Relaxed structures: Ti2AlC

In Ti2AlC, every Ti atom was replaced by V, Zr, Nb or Mo. Each began in the structure of Ti2AlC, and the atoms and the lattice relaxed within its symmetry.

Ti2AlC (R-3m), relaxed in SOGGA11 (VASP):
{"group": "R-3m", "cell": {"a": 3.106, "c": 20.916}, "sites": [["Al", "3a", 0, 0, 0], ["C", "3b", 0, 0, 0.5], ["Ti", "6c", 0, 0, 0.2216]]}

Zr2AlC (R-3m), relaxed in HSE06 (our DFT code):
{"group": "R-3m", "cell": {"a": 3.305, "c": 21.785}, "sites": [["Al", "3a", 0, 0, 0], ["C", "3b", 0, 0, 0.5], ["Zr", "6c", 0, 0, 0.2244]]}

Mo2AlC (R-3m), relaxed in PBEsol (our DFT code):
{"group": "R-3m", "cell": {"a": 2.974, "c": 20.725}, "sites": [["Al", "3a", 0, 0, 0], ["C", "3b", 0, 0, 0.5], ["Mo", "6c", 0, 0, 0.2244]]}

Mo2AlC (R-3m), relaxed in LDA (VASP):
{"group": "R-3m", "cell": {"a": 2.957, "c": 20.628}, "sites": [["Al", "3a", 0, 0, 0], ["C", "3b", 0, 0, 0.5], ["Mo", "6c", 0, 0, 0.2247]]}

Mo2AlC (R-3m), relaxed in SOGGA11 (VASP):
{"group": "R-3m", "cell": {"a": 3.022, "c": 20.669}, "sites": [["Al", "3a", 0, 0, 0], ["C", "3b", 0, 0, 0.5], ["Mo", "6c", 0, 0, 0.2233]]}

Mo2AlC (R-3m), relaxed in r2SCAN+SOC (our DFT code):
{"group": "R-3m", "cell": {"a": 2.975, "c": 20.927}, "sites": [["Al", "3a", 0, 0, 0], ["C", "3b", 0, 0, 0.5], ["Mo", "6c", 0, 0, 0.2249]]}

Mo2AlC (R-3m), relaxed in HSE06 (our DFT code):
{"group": "R-3m", "cell": {"a": 2.95, "c": 20.908}, "sites": [["Al", "3a", 0, 0, 0], ["C", "3b", 0, 0, 0.5], ["Mo", "6c", 0, 0, 0.2249]]}

Mo2AlC (R-3m), held on the lattice of Ti2AlC, relaxed in r2SCAN (our DFT code):
{"group": "R-3m", "cell": {"a": 3.056, "c": 20.66}, "sites": [["Al", "3a", 0, 0, 0], ["C", "3b", 0, 0, 0.5], ["Mo", "6c", 0, 0, 0.2231]]}

Mo2AlC (R-3m), held on the lattice of Ti2AlC, relaxed in PBEsol (our DFT code):
{"group": "R-3m", "cell": {"a": 3.038, "c": 20.548}, "sites": [["Al", "3a", 0, 0, 0], ["C", "3b", 0, 0, 0.5], ["Mo", "6c", 0, 0, 0.223]]}

Mo2AlC (R-3m), held on the lattice of Ti2AlC, relaxed in HSE06 (our DFT code):
{"group": "R-3m", "cell": {"a": 3.044, "c": 20.596}, "sites": [["Al", "3a", 0, 0, 0], ["C", "3b", 0, 0, 0.5], ["Mo", "6c", 0, 0, 0.2222]]}
